Relaxed structures: In8N5P3

Biaxial strain was applied to In8N5P3 in the (0001) plane. Positive strain is tensile. Indices refer to the conventional cell of the ordered crystal (P3m1). The atoms and the rest of the lattice relaxed, so that the only stress is the imposed one.

In8N5P3 (P3m1), relaxed in PBE (Quantum ESPRESSO):
{"group": "P3m1", "cell": {"a": 3.796, "c": 24.934}, "sites": [["In", "1a", 0, 0, 0.1382], ["In", "1a", 0, 0, 0.3972], ["In", "1a", 0, 0, 0.6187], ["In", "1a", 0, 0, 0.8395], ["In", "1c", "2/3", "1/3", 0.2854], ["In", "1c", "2/3", "1/3", 0.5082], ["In", "1c", "2/3", "1/3", 0.7287], ["In", "1c", "2/3", "1/3", 0.9904], ["N", "1a", 0, 0, 0.4847], ["N", "1a", 0, 0, 0.707], ["N", "1c", "2/3", "1/3", 0.3726], ["N", "1c", "2/3", "1/3", 0.5962], ["N", "1c", "2/3", "1/3", 0.8171], ["P", "1a", 0, 0, 0.2393], ["P", "1a", 0, 0, 0.9446], ["P", "1c", "2/3", "1/3", 0.0922]]}

In8N5P3 (P3m1), -3% biaxial strain in the (0001) plane, relaxed in PBE (Quantum ESPRESSO):
{"group": "P3m1", "cell": {"a": 3.682, "c": 25.467}, "sites": [["In", "1a", 0, 0, 0.1394], ["In", "1a", 0, 0, 0.3975], ["In", "1a", 0, 0, 0.6197], ["In", "1a", 0, 0, 0.8416], ["In", "1c", "2/3", "1/3", 0.286], ["In", "1c", "2/3", "1/3", 0.5087], ["In", "1c", "2/3", "1/3", 0.7304], ["In", "1c", "2/3", "1/3", 0.9922], ["N", "1a", 0, 0, 0.483], ["N", "1a", 0, 0, 0.7061], ["N", "1c", "2/3", "1/3", 0.3708], ["N", "1c", "2/3", "1/3", 0.5948], ["N", "1c", "2/3", "1/3", 0.817], ["P", "1a", 0, 0, 0.2377], ["P", "1a", 0, 0, 0.944], ["P", "1c", "2/3", "1/3", 0.0912]]}

In8N5P3 (P3m1), -1.5% biaxial strain in the (0001) plane, relaxed in PBE (Quantum ESPRESSO):
{"group": "P3m1", "cell": {"a": 3.739, "c": 25.211}, "sites": [["In", "1a", 0, 0, 0.1389], ["In", "1a", 0, 0, 0.3973], ["In", "1a", 0, 0, 0.6192], ["In", "1a", 0, 0, 0.8404], ["In", "1c", "2/3", "1/3", 0.2858], ["In", "1c", "2/3", "1/3", 0.5085], ["In", "1c", "2/3", "1/3", 0.7295], ["In", "1c", "2/3", "1/3", 0.9914], ["N", "1a", 0, 0, 0.4838], ["N", "1a", 0, 0, 0.7066], ["N", "1c", "2/3", "1/3", 0.3716], ["N", "1c", "2/3", "1/3", 0.5954], ["N", "1c", "2/3", "1/3", 0.8171], ["P", "1a", 0, 0, 0.2385], ["P", "1a", 0, 0, 0.9443], ["P", "1c", "2/3", "1/3", 0.0917]]}

In8N5P3 (P3m1), +1.5% biaxial strain in the (0001) plane, relaxed in PBE (Quantum ESPRESSO):
{"group": "P3m1", "cell": {"a": 3.853, "c": 24.652}, "sites": [["In", "1a", 0, 0, 0.1376], ["In", "1a", 0, 0, 0.3972], ["In", "1a", 0, 0, 0.6182], ["In", "1a", 0, 0, 0.8383], ["In", "1c", "2/3", "1/3", 0.2852], ["In", "1c", "2/3", "1/3", 0.508], ["In", "1c", "2/3", "1/3", 0.7278], ["In", "1c", "2/3", "1/3", 0.9893], ["N", "1a", 0, 0, 0.4857], ["N", "1a", 0, 0, 0.7074], ["N", "1c", "2/3", "1/3", 0.3736], ["N", "1c", "2/3", "1/3", 0.5969], ["N", "1c", "2/3", "1/3", 0.817], ["P", "1a", 0, 0, 0.2403], ["P", "1a", 0, 0, 0.9448], ["P", "1c", "2/3", "1/3", 0.0928]]}

In8N5P3 (P3m1), +3% biaxial strain in the (0001) plane, relaxed in PBE (Quantum ESPRESSO):
{"group": "P3m1", "cell": {"a": 3.91, "c": 24.343}, "sites": [["In", "1a", 0, 0, 0.1368], ["In", "1a", 0, 0, 0.3971], ["In", "1a", 0, 0, 0.6176], ["In", "1a", 0, 0, 0.8374], ["In", "1c", "2/3", "1/3", 0.2848], ["In", "1c", "2/3", "1/3", 0.5076], ["In", "1c", "2/3", "1/3", 0.7269], ["In", "1c", "2/3", "1/3", 0.9882], ["N", "1a", 0, 0, 0.4867], ["N", "1a", 0, 0, 0.7076], ["N", "1c", "2/3", "1/3", 0.3749], ["N", "1c", "2/3", "1/3", 0.5975], ["N", "1c", "2/3", "1/3", 0.8168], ["P", "1a", 0, 0, 0.2414], ["P", "1a", 0, 0, 0.9452], ["P", "1c", "2/3", "1/3", 0.0935]]}

In8N5P3 (P3m1), +3% biaxial strain in the (0001) plane, relaxed in r2SCAN (VASP):
{"group": "P3m1", "cell": {"a": 3.884, "c": 24.042}, "sites": [["In", "1a", 0, 0, 0.1364], ["In", "1a", 0, 0, 0.397], ["In", "1a", 0, 0, 0.6171], ["In", "1a", 0, 0, 0.8375], ["In", "1c", "2/3", "1/3", 0.2846], ["In", "1c", "2/3", "1/3", 0.5072], ["In", "1c", "2/3", "1/3", 0.7267], ["In", "1c", "2/3", "1/3", 0.9879], ["N", "1a", 0, 0, 0.4872], ["N", "1a", 0, 0, 0.7076], ["N", "1c", "2/3", "1/3", 0.3757], ["N", "1c", "2/3", "1/3", 0.5975], ["N", "1c", "2/3", "1/3", 0.8169], ["P", "1a", 0, 0, 0.2419], ["P", "1a", 0, 0, 0.9453], ["P", "1c", "2/3", "1/3", 0.0937]]}

In8N5P3 (P3m1), +3% biaxial strain in the (0001) plane, other dimensions held, relaxed in PBE (Quantum ESPRESSO):
{"group": "P3m1", "cell": {"a": 3.91, "c": 24.934}, "sites": [["In", "1a", 0, 0, 0.1373], ["In", "1a", 0, 0, 0.397], ["In", "1a", 0, 0, 0.6184], ["In", "1a", 0, 0, 0.839], ["In", "1c", "2/3", "1/3", 0.2847], ["In", "1c", "2/3", "1/3", 0.5079], ["In", "1c", "2/3", "1/3", 0.7283], ["In", "1c", "2/3", "1/3", 0.9893], ["N", "1a", 0, 0, 0.485], ["N", "1a", 0, 0, 0.7071], ["N", "1c", "2/3", "1/3", 0.3729], ["N", "1c", "2/3", "1/3", 0.5964], ["N", "1c", "2/3", "1/3", 0.8169], ["P", "1a", 0, 0, 0.2405], ["P", "1a", 0, 0, 0.9459], ["P", "1c", "2/3", "1/3", 0.0934]]}
